MoIrAgCu (P3m1)

This crystal was modelled from RuIrAgCu (P3m1; itself made from RuIr by substitution) by replacing Ru by Mo.

Method
PBE: plane-wave DFT (VASP), gave the structure
MACE-MPA-0: machine-learned potential, relaxed for itself

Computing times, on virtual CPUs of a shared server
Method | k-points | One run
PBE (VASP) | 17×17×5 | 2.1 min on 1 CPU
MACE-MPA-0 | n/a | under 1 s on 1 CPU
One run is the wall time to compute the 4-atom cell from scratch, at fixed geometry with those k-points, plus any analysis of its bands, orbitals and charges, which differs between methods.

The plasma energy is the unscreened one, from the bands' slopes on the Fermi surface, which was sampled on a fine grid of its own, and not on the k-mesh. It is not the plasmon's energy, which is shifted by transitions between bands. Among metals that have been measured, Drude fits to optical data mostly come within 10% of such values for simple and noble metals. They are up to about 40% lower for transition metals and their compounds, and lower still for strongly correlated ones. The mean over directions is a root mean square. Spin-orbit coupling can matter with Ir: in tests on metals with 5d elements, it lowered the plasma energy by 5% typically and 17% at most. The product ρλ of resistivity and mean free path follows from the Fermi surface alone, which was sampled on a fine grid of its own, and not on the k-mesh. It assumes one mean free path λ for all electrons, and gives neither ρ nor λ by itself. The smaller it is, the less resistivity a thin film's or wire's surfaces add. As a guide to real films it is rough: among metals that have been measured, fits to resistivity against thickness match it for some, and are larger for most, at times tenfold. The mean over directions is a harmonic one, and can be far from the value in any one direction: here the values in the basal plane and along c differ by a factor of up to 2.0. Spin-orbit coupling can matter with Ir: in tests on W and Pt, it raised ρλ by 10 to 25%.

Structure
The crystal is trigonal (P3m1). Its primitive cell in extended XYZ format, in Å:
4
Lattice="2.7828 0 0 -1.3914 2.41 0 0 0 9.0604" pbc="T T T"
Cu 0 1.607 2.195
Mo 0 0 9.049
Ag 0 0 4.454
Ir 0 1.607 6.953

Properties
Formation energy (eV/atom): PBE gives 0.068, MACE-MPA-0 gives 0.098
Volume per atom (Å³): PBE gives 15.19, MACE-MPA-0 gives 15.18
Drude plasma energy (mean over directions), in eV: PBE gives 5.79
Resistivity times mean free path, ρλ (mean over directions), in 10⁻¹⁶ Ω m²: PBE gives 10.23

It has no band gap in PBE, and the states at the Fermi level are mainly Mo d and Ir d.

Stability
At 0 K, MACE-MPA-0 finds no imaginary vibration in a supercell of 64 atoms. In PBE it is unstable against its elements.